Relaxed structures: VPt2S2Se4

In VPt2S2Se4, the spins of the V atoms were started parallel, alternating in sign from one plane of V to the next, or absent. Indices refer to the conventional cell of the ordered crystal (P-3m1). The atoms, the lattice and the sizes of the moments relaxed in each state.

VPt2S2Se4 (P-3m1), spins ferromagnetic, unstable to distortion according to a learned potential, relaxed in rev-vdW-DF2 (VASP):
{"group": "P-3m1", "cell": {"a": 3.651, "c": 15.502}, "sites": [["Pt", "2c", 0, 0, 0.1691], ["S", "2d", "1/3", "2/3", 0.581], ["Se", "2d", "1/3", "2/3", 0.2575], ["Se", "2d", "1/3", "2/3", 0.9185], ["V", "1b", 0, 0, 0.5]]}

VPt2S2Se4 (P-3m1), spins alternating (0001) planes, relaxed in r2SCAN+D3(BJ) (VASP):
{"group": "P-3m1", "cell": {"a": 3.627, "c": 15.733}, "sites": [["Pt", "2c", 0, 0, 0.1714], ["S", "2d", "1/3", "2/3", 0.42], ["Se", "2d", "1/3", "2/3", 0.0857], ["Se", "2d", "1/3", "2/3", 0.7427], ["V", "1b", 0, 0, 0.5]]}

VPt2S2Se4 (P-3m1), spins alternating (0001) planes, relaxed in rev-vdW-DF2 (VASP):
{"group": "P-3m1", "cell": {"a": 3.651, "c": 15.501}, "sites": [["Pt", "2c", 0, 0, 0.169], ["S", "2d", "1/3", "2/3", 0.419], ["Se", "2d", "1/3", "2/3", 0.0814], ["Se", "2d", "1/3", "2/3", 0.7426], ["V", "1b", 0, 0, 0.5]]}

VPt2S2Se4 (started in P-3m1), spins alternating (10-10) planes, relaxed in r2SCAN+D3(BJ) (VASP):
{"group": "C2/m", "cell": {"a": 6.337, "b": 3.61, "c": 15.652, "beta": 90.4}, "sites": [["Pt", "4i", 0.0019, 0, 0.8287], ["S", "4i", 0.1601, 0.5, 0.4195], ["Se", "4i", 0.1649, 0.5, 0.0855], ["Se", "4i", 0.1684, 0.5, 0.7426], ["V", "2c", 0, 0, 0.5]]}

VPt2S2Se4 (started in P-3m1), spins alternating (10-10) planes, relaxed in rev-vdW-DF2 (VASP):
{"group": "C2/m", "cell": {"a": 6.351, "b": 3.635, "c": 15.473, "beta": 90.07}, "sites": [["Pt", "4i", 0.0019, 0, 0.8305], ["S", "4i", 0.163, 0.5, 0.4185], ["Se", "4i", 0.1657, 0.5, 0.0817], ["Se", "4i", 0.1694, 0.5, 0.742], ["V", "2c", 0, 0, 0.5]]}

VPt2S2Se4 (P-3m1), no spin, relaxed in r2SCAN+D3(BJ) (VASP):
{"group": "P-3m1", "cell": {"a": 3.586, "c": 16.32}, "sites": [["Pt", "2c", 0, 0, 0.1733], ["S", "2d", "1/3", "2/3", 0.5786], ["Se", "2d", "1/3", "2/3", 0.2574], ["Se", "2d", "1/3", "2/3", 0.9112], ["V", "1b", 0, 0, 0.5]]}

VPt2S2Se4 (P-3m1), no spin, relaxed in rev-vdW-DF2 (VASP):
{"group": "P-3m1", "cell": {"a": 3.618, "c": 15.814}, "sites": [["Pt", "2c", 0, 0, 0.1701], ["S", "2d", "1/3", "2/3", 0.5811], ["Se", "2d", "1/3", "2/3", 0.2579], ["Se", "2d", "1/3", "2/3", 0.9172], ["V", "1b", 0, 0, 0.5]]}
